Relaxed structures: Ge2SSe

Biaxial strain was applied to a sheet of Ge2SSe in its plane. Positive strain is tensile. Only the atoms relaxed in the strained cells.

A sheet of Ge2SSe, relaxed in PBE (Quantum ESPRESSO) (doubtful):
4
Lattice="0 -4.3454 0 3.8411 0 0 0 0 15.7247" pbc="T T F"
Se 2.881 -2.24 6.604
Ge 0.96 -0.453 6.629
S 0.96 -0.049 8.995
Ge 2.881 -2.766 9.102

A sheet of Ge2SSe, -2.4% biaxial strain in its plane, relaxed in PBE (Quantum ESPRESSO) (doubtful):
4
Lattice="0 -4.2407 0 3.7504 0 0 0 0 15.7247" pbc="T T F"
Se 2.813 -2.216 6.576
Ge 0.938 -0.412 6.637
S 0.938 -0.079 9.019
Ge 2.813 -2.669 9.097

A sheet of Ge2SSe, -1.2% biaxial strain in its plane, relaxed in PBE (Quantum ESPRESSO) (doubtful):
4
Lattice="0 -4.2929 0 3.7965 0 0 0 0 15.7247" pbc="T T F"
Se 2.847 -2.228 6.593
Ge 0.949 -0.433 6.63
S 0.949 -0.064 9.005
Ge 2.847 -2.718 9.103

A sheet of Ge2SSe, +1.2% biaxial strain in its plane, relaxed in PBE (Quantum ESPRESSO) (doubtful):
4
Lattice="0 -4.3972 0 3.8887 0 0 0 0 15.7247" pbc="T T F"
Se 2.917 -2.251 6.622
Ge 0.972 -0.474 6.621
S 0.972 -0.033 8.979
Ge 2.917 -2.816 9.108
